Relaxed structures from a DFT study of O on N's site in GaN (P63mc)

They can include metastable forms, forms that only their symmetry keeps from distorting, and reference structures, such as a clean host or a free molecule. Many lattices were held, and may come from another functional.

A supercell with the defect (36 Ga, 35 N and 1 O atoms, charge +1), relaxed in r2SCAN:
72
Lattice="9.567 0 0 4.7835 8.2853 0 0 0 10.3854" pbc="T T T"
N 3.179 1.845 1.952
N 6.383 1.845 1.952
O 9.564 1.838 1.955
N 4.781 4.6 1.954
N 7.968 4.59 1.952
N 11.16 4.59 1.952
N 6.366 7.366 1.952
N 9.564 7.362 1.955
N 12.762 7.366 1.952
Ga 1.658 0.88 2.621
Ga 4.781 0.916 2.598
Ga 7.903 0.88 2.622
Ga 3.193 3.684 2.606
Ga 6.368 3.684 2.606
Ga 9.564 3.756 2.622
Ga 4.781 6.434 2.605
Ga 7.971 6.443 2.598
Ga 11.157 6.443 2.598
N 1.59 0.927 4.546
N 4.786 0.924 4.55
N 7.982 0.927 4.546
N 9.57 3.677 4.546
N 7.974 6.446 4.55
N 11.165 6.446 4.55
N 3.192 3.685 4.555
N 6.381 3.685 4.555
N 4.786 6.446 4.554
Ga 3.196 1.848 5.199
Ga 6.376 1.848 5.199
Ga 9.569 1.844 5.204
Ga 4.786 4.605 5.198
Ga 7.969 4.607 5.199
Ga 11.17 4.607 5.199
Ga 6.379 7.361 5.199
Ga 9.569 7.367 5.195
Ga 12.76 7.361 5.199
N 4.781 4.6 7.15
N 9.564 7.362 7.148
N 3.185 1.838 7.151
N 6.376 1.838 7.151
N 9.564 1.839 7.157
N 7.971 4.6 7.151
N 11.157 4.6 7.151
N 6.376 7.364 7.151
N 12.753 7.364 7.151
Ga 1.597 0.915 7.784
Ga 4.781 0.916 7.787
Ga 7.965 0.915 7.784
Ga 3.188 3.681 7.787
Ga 6.374 3.681 7.787
Ga 9.564 3.686 7.785
Ga 4.781 6.44 7.787
Ga 7.972 6.443 7.787
Ga 11.157 6.443 7.787
N 4.786 0.922 9.746
N 3.192 3.685 9.744
N 6.38 3.685 9.744
N 4.786 6.446 9.744
N 7.976 6.447 9.746
N 11.164 6.446 9.746
N 1.597 0.923 9.759
N 7.975 0.923 9.759
N 9.57 3.685 9.76
Ga 9.569 1.844 10.294
Ga 3.199 1.849 10.377
Ga 6.373 1.849 10.377
Ga 4.786 4.605 10.381
Ga 7.967 4.609 10.377
Ga 11.172 4.609 10.377
Ga 6.379 7.358 10.377
Ga 9.569 7.367 10.382
Ga 12.76 7.358 10.377

A supercell with the defect (96 Ga, 95 N and 1 O atoms, charge +1), relaxed in r2SCAN:
192
Lattice="12.756 0 0 6.378 11.047 0 0 0 15.5782" pbc="T T T"
N 3.179 1.846 1.952
N 6.377 1.843 1.953
N 9.576 1.847 1.952
O 12.756 1.841 1.953
N 4.782 4.602 1.954
N 7.972 4.602 1.954
N 11.16 4.592 1.952
N 14.35 4.591 1.952
N 6.377 7.364 1.954
N 9.564 7.363 1.953
N 12.755 7.361 1.955
N 15.947 7.362 1.953
N 7.962 10.13 1.952
N 11.159 10.127 1.955
N 14.352 10.127 1.955
N 17.549 10.13 1.952
Ga 1.661 0.88 2.621
Ga 4.791 0.918 2.597
Ga 7.964 0.919 2.597
Ga 11.093 0.881 2.621
Ga 3.197 3.687 2.604
Ga 6.377 3.684 2.598
Ga 9.557 3.687 2.604
Ga 12.755 3.76 2.621
Ga 4.785 6.442 2.598
Ga 7.97 6.442 2.598
Ga 11.158 6.452 2.597
Ga 14.353 6.452 2.597
Ga 6.377 9.194 2.604
Ga 9.572 9.199 2.598
Ga 12.756 9.205 2.597
Ga 15.939 9.199 2.597
N 1.588 0.925 4.545
N 7.976 0.922 4.55
N 11.17 0.925 4.545
N 12.757 3.674 4.545
N 11.163 6.442 4.55
N 14.351 6.442 4.55
N 15.948 9.208 4.55
N 4.782 0.922 4.55
N 3.19 3.682 4.554
N 6.379 3.683 4.552
N 9.568 3.683 4.554
N 4.784 6.444 4.552
N 7.973 6.444 4.552
N 6.379 9.206 4.554
N 9.566 9.208 4.55
N 12.757 9.206 4.55
Ga 3.196 1.846 5.201
Ga 6.379 1.843 5.195
Ga 9.562 1.846 5.201
Ga 12.757 1.841 5.206
Ga 4.787 4.605 5.197
Ga 7.971 4.605 5.197
Ga 11.156 4.606 5.201
Ga 14.358 4.606 5.201
Ga 6.379 7.361 5.198
Ga 9.567 7.364 5.195
Ga 12.757 7.366 5.195
Ga 15.947 7.364 5.195
Ga 7.972 10.119 5.201
Ga 11.163 10.126 5.195
Ga 14.351 10.126 5.195
Ga 17.542 10.119 5.201
N 3.186 1.839 7.15
N 6.377 1.84 7.148
N 9.569 1.839 7.15
N 11.163 4.601 7.15
N 14.348 4.601 7.15
N 9.567 7.364 7.148
N 12.755 7.364 7.148
N 15.944 7.364 7.148
N 11.161 10.126 7.148
N 14.35 10.126 7.148
N 17.539 10.128 7.15
N 12.755 1.84 7.15
N 4.782 4.602 7.15
N 7.973 4.602 7.15
N 6.377 7.365 7.15
N 7.972 10.128 7.15
Ga 1.595 0.919 7.797
Ga 4.784 0.919 7.791
Ga 7.971 0.919 7.791
Ga 11.16 0.919 7.797
Ga 3.189 3.682 7.793
Ga 6.377 3.681 7.791
Ga 9.566 3.682 7.793
Ga 12.755 3.683 7.797
Ga 4.783 6.444 7.791
Ga 7.972 6.444 7.791
Ga 11.161 6.445 7.791
Ga 14.349 6.445 7.791
Ga 6.377 9.204 7.793
Ga 9.568 9.205 7.791
Ga 12.755 9.205 7.79
Ga 15.943 9.205 7.791
N 4.784 0.921 9.746
N 7.974 0.921 9.746
N 3.189 3.683 9.748
N 6.379 3.683 9.746
N 9.568 3.683 9.748
N 4.784 6.445 9.746
N 7.973 6.445 9.746
N 11.162 6.444 9.746
N 14.351 6.444 9.746
N 6.379 9.207 9.748
N 9.567 9.207 9.746
N 12.757 9.207 9.745
N 15.946 9.207 9.746
N 1.594 0.922 9.751
N 11.163 0.922 9.751
N 12.757 3.682 9.751
Ga 3.191 1.842 10.386
Ga 6.379 1.842 10.384
Ga 9.566 1.842 10.386
Ga 12.757 1.842 10.39
Ga 4.785 4.604 10.384
Ga 7.972 4.604 10.384
Ga 11.161 4.605 10.386
Ga 14.352 4.605 10.386
Ga 6.379 7.364 10.384
Ga 9.567 7.365 10.384
Ga 12.757 7.366 10.385
Ga 15.946 7.365 10.384
Ga 7.974 10.126 10.386
Ga 11.163 10.127 10.385
Ga 14.351 10.127 10.384
Ga 17.54 10.126 10.386
N 3.188 1.841 12.346
N 6.377 1.841 12.342
N 9.565 1.841 12.346
N 4.783 4.603 12.341
N 7.971 4.603 12.341
N 11.16 4.603 12.346
N 14.349 4.603 12.346
N 6.377 7.364 12.341
N 9.566 7.364 12.342
N 12.755 7.365 12.342
N 15.944 7.364 12.342
N 7.972 10.126 12.346
N 11.161 10.126 12.342
N 14.349 10.126 12.342
N 17.538 10.126 12.346
N 12.755 1.841 12.355
Ga 1.599 0.917 12.973
Ga 4.785 0.919 12.978
Ga 7.969 0.919 12.978
Ga 11.155 0.917 12.973
Ga 3.191 3.684 12.978
Ga 6.377 3.682 12.978
Ga 9.563 3.684 12.977
Ga 12.755 3.689 12.973
Ga 4.783 6.443 12.978
Ga 7.971 6.444 12.978
Ga 11.16 6.447 12.978
Ga 14.35 6.447 12.978
Ga 6.377 9.202 12.978
Ga 9.569 9.204 12.978
Ga 12.755 9.206 12.979
Ga 15.941 9.204 12.978
N 4.784 0.921 14.938
N 7.973 0.921 14.938
N 3.19 3.684 14.938
N 6.378 3.683 14.937
N 9.566 3.684 14.937
N 4.784 6.445 14.937
N 7.973 6.445 14.937
N 11.163 6.445 14.938
N 14.35 6.445 14.938
N 6.379 9.205 14.938
N 9.568 9.207 14.938
N 12.757 9.207 14.938
N 15.945 9.207 14.938
N 1.596 0.921 14.952
N 11.161 0.921 14.952
N 12.756 3.684 14.952
Ga 12.756 1.842 15.482
Ga 3.199 1.847 15.57
Ga 6.378 1.844 15.573
Ga 9.558 1.847 15.57
Ga 4.787 4.605 15.574
Ga 7.97 4.606 15.574
Ga 11.153 4.609 15.57
Ga 14.36 4.609 15.57
Ga 6.378 7.361 15.574
Ga 9.566 7.365 15.573
Ga 12.757 7.367 15.575
Ga 15.947 7.365 15.573
Ga 7.973 10.116 15.57
Ga 11.164 10.126 15.575
Ga 14.35 10.127 15.575
Ga 17.54 10.116 15.57

A supercell with the defect (36 Ga, 35 N and 1 O atoms, charge +1), relaxed in HSE06 with r2SCAN's correction to the forces for the k-mesh:
72
Lattice="9.5511 0 0 4.7755 8.2715 0 0 0 10.3603" pbc="T T T"
N 3.173 1.841 1.948
N 6.372 1.841 1.948
N 7.955 4.583 1.948
N 11.141 4.583 1.948
N 6.356 7.354 1.948
N 12.741 7.354 1.948
O 9.548 1.835 1.954
N 4.773 4.593 1.95
N 9.548 7.35 1.951
Ga 1.658 0.877 2.616
Ga 4.773 0.915 2.591
Ga 7.888 0.877 2.616
Ga 3.188 3.678 2.598
Ga 6.358 3.678 2.598
Ga 9.548 3.753 2.616
Ga 4.773 6.423 2.598
Ga 7.958 6.432 2.591
Ga 11.139 6.432 2.591
N 1.588 0.925 4.536
N 4.778 0.922 4.539
N 7.968 0.925 4.536
N 3.187 3.678 4.544
N 6.37 3.678 4.544
N 9.554 3.671 4.536
N 4.778 6.436 4.544
N 7.961 6.435 4.539
N 11.146 6.435 4.539
Ga 3.191 1.845 5.186
Ga 6.365 1.845 5.186
Ga 9.553 1.84 5.19
Ga 4.778 4.597 5.185
Ga 7.955 4.599 5.185
Ga 11.152 4.599 5.185
Ga 6.368 7.348 5.185
Ga 12.739 7.348 5.185
Ga 9.553 7.355 5.181
N 3.18 1.835 7.134
N 6.366 1.835 7.134
N 9.548 1.836 7.14
N 4.773 4.593 7.133
N 7.958 4.593 7.134
N 11.139 4.592 7.134
N 9.548 7.35 7.132
N 6.365 7.351 7.134
N 12.732 7.351 7.134
Ga 1.595 0.914 7.764
Ga 4.773 0.914 7.767
Ga 7.951 0.914 7.764
Ga 3.183 3.675 7.767
Ga 6.363 3.675 7.767
Ga 9.549 3.68 7.764
Ga 4.773 6.429 7.767
Ga 7.959 6.433 7.767
Ga 11.138 6.432 7.767
N 1.594 0.922 9.737
N 4.778 0.921 9.723
N 7.962 0.922 9.737
N 3.187 3.679 9.722
N 6.37 3.679 9.722
N 9.554 3.678 9.737
N 4.778 6.435 9.722
N 7.962 6.436 9.723
N 11.145 6.436 9.723
Ga 9.553 1.84 10.266
Ga 3.193 1.846 10.351
Ga 6.363 1.846 10.351
Ga 4.778 4.598 10.355
Ga 7.953 4.601 10.351
Ga 11.153 4.601 10.351
Ga 6.368 7.346 10.351
Ga 12.738 7.346 10.351
Ga 9.553 7.355 10.356

A supercell with the defect (36 Ga, 35 N and 1 O atoms, charge +1), relaxed in PBEsol with r2SCAN's correction to the forces for the k-mesh:
72
Lattice="9.5416 0 0 4.7708 8.2633 0 0 0 10.3637" pbc="T T T"
N 3.171 1.84 1.947
N 6.365 1.84 1.947
N 4.768 4.588 1.949
N 7.946 4.579 1.947
N 11.131 4.578 1.947
N 6.349 7.345 1.947
N 12.728 7.345 1.947
O 9.538 1.834 1.951
N 9.539 7.342 1.95
Ga 1.656 0.876 2.617
Ga 4.768 0.914 2.594
Ga 7.88 0.876 2.618
Ga 3.185 3.674 2.601
Ga 6.351 3.674 2.601
Ga 9.538 3.749 2.617
Ga 4.768 6.416 2.6
Ga 7.95 6.426 2.594
Ga 11.127 6.426 2.594
N 1.587 0.924 4.537
N 4.774 0.921 4.54
N 7.961 0.924 4.537
N 3.184 3.675 4.545
N 6.364 3.675 4.545
N 9.545 3.668 4.537
N 4.774 6.429 4.545
N 7.954 6.429 4.54
N 11.136 6.429 4.54
Ga 3.188 1.843 5.189
Ga 6.359 1.844 5.189
Ga 9.544 1.839 5.193
Ga 4.773 4.593 5.188
Ga 7.947 4.595 5.189
Ga 11.141 4.595 5.189
Ga 6.362 7.341 5.189
Ga 9.544 7.348 5.184
Ga 12.726 7.341 5.189
N 3.177 1.832 7.136
N 6.359 1.832 7.136
N 9.539 1.834 7.141
N 4.768 4.588 7.135
N 7.95 4.588 7.136
N 11.128 4.588 7.136
N 6.359 7.344 7.136
N 9.539 7.342 7.133
N 12.719 7.344 7.136
Ga 1.592 0.913 7.768
Ga 4.768 0.913 7.771
Ga 7.944 0.913 7.768
Ga 3.179 3.671 7.771
Ga 6.357 3.671 7.771
Ga 9.539 3.676 7.768
Ga 4.768 6.423 7.771
Ga 7.951 6.426 7.771
Ga 11.127 6.426 7.771
N 1.594 0.92 9.738
N 4.774 0.92 9.725
N 7.954 0.92 9.739
N 3.184 3.675 9.723
N 6.364 3.675 9.723
N 9.545 3.676 9.739
N 4.774 6.429 9.723
N 7.955 6.43 9.725
N 11.134 6.43 9.725
Ga 9.544 1.839 10.272
Ga 3.19 1.844 10.355
Ga 6.356 1.844 10.355
Ga 4.773 4.593 10.359
Ga 7.945 4.597 10.355
Ga 11.143 4.597 10.355
Ga 6.363 7.339 10.355
Ga 9.544 7.348 10.36
Ga 12.726 7.339 10.355
